Computed properties of Zr2TiPdNi3P4 (Pm)

Zr2TiPdNi3P4 was derived from Zr3PdNi3As4 (Pm) by replacing As by P, then replacing 33.3% of the Zr by Ti in an ordered pattern.

Method
r2SCAN: meta-GGA DFT (VASP), gave the structure
HSE06: hybrid DFT (VASP), at the r2SCAN geometry
PBEsol: plane-wave DFT (VASP), relaxed for itself
SevenNet-l3i5: machine-learned potential, relaxed for itself

Computing times, on virtual CPUs of a shared Intel Xeon server
Method | k-points | One run
r2SCAN (VASP) | 5×9×5 | not given
r2SCAN (GPAW) | 5×9×5 | 7.3 min on 8 CPUs
PBEsol (VASP) | 5×9×5 | not given
HSE06 (VASP) | 6×10×6 | not given
SevenNet-l3i5 | n/a | under 1 s on 1 CPU
PBEsol+DMFT (w2dynamics) | 10×6×6 | not given
One run is the wall time to compute the 11-atom cell from scratch, at fixed geometry with those k-points, plus any analysis of its bands, orbitals and charges, which differs between methods. HSE06 (VASP) takes its exact exchange from every second k-point along each axis. DMFT's k-points and times are for primitive cells, which can have fewer atoms, and one run covers its bands and all the iterations of its loop.

The properties listed below are for a state with no moment on Ni. The formation energy's elemental references include orthorhombic P. HSE06 tends to make a metal's bands too wide and its moments too large, so a GGA is often nearer to measurement. The density of states is a broadened average over interpolated bands, and can be 20% or more from the value at the Fermi level itself.

Properties
Formation energy (eV/atom): r2SCAN gives −1.022, PBEsol gives −1.038, SevenNet-l3i5 gives −1.001
Volume per atom (Å³): r2SCAN gives 14.67, PBEsol gives 14.36, SevenNet-l3i5 gives 14.79
Bulk modulus (GPa): SevenNet-l3i5 gives 147
Density of states within 0.4 eV of E_F (states/eV per atom): r2SCAN gives 0.36, HSE06 gives 0.20, PBEsol gives 0.40

It has no band gap in r2SCAN, and the states at the Fermi level are mainly Ni d, Ti d and Zr d. It has none in HSE06 either. Dynamical mean-field theory (PBEsol+DMFT in w2dynamics; U = 8.5 eV and J = 0.93 eV on Ni d; U = 5.1 eV and J = 0.7 eV on Pd d; U = 3.7 eV and J = 0.57 eV on Ti d; a static U of 2 eV on P p) describes the paramagnet at 600 K. Such results depend on U and J, and some true Mott insulators stay metals. The paramagnet is a Fermi liquid. It has a mass enhancement of 1.1 and no large unscreened d moment.

Stability
At 0 K, SevenNet-l3i5 finds no imaginary vibration in a supercell of 44 atoms. Its r2SCAN energy of mixing from Zr3PdNi3P4 and Ti3PdNi3P4 in the Pm structure is +14 meV/atom.

Structure
The crystal is monoclinic (Pm). Its primitive cell in fractional coordinates:
a, b, c = 6.202, 3.703, 7.031 Å; α, β, γ = 90°, 91.46°, 90°
Ni 0.6115 0 0.7694
Ni 0.1193 0 0.3917
Ni 0.3319 0.5 0.8832
P 0.747 0 0.4723
P 0.2208 0 0.7101
P 0.7196 0.5 0.9254
P 0.2071 0.5 0.1921
Ti 0.9995 0 0.9899
Zr 0.5021 0 0.1399
Zr 0.4441 0.5 0.5161
Pd 0.8355 0.5 0.2701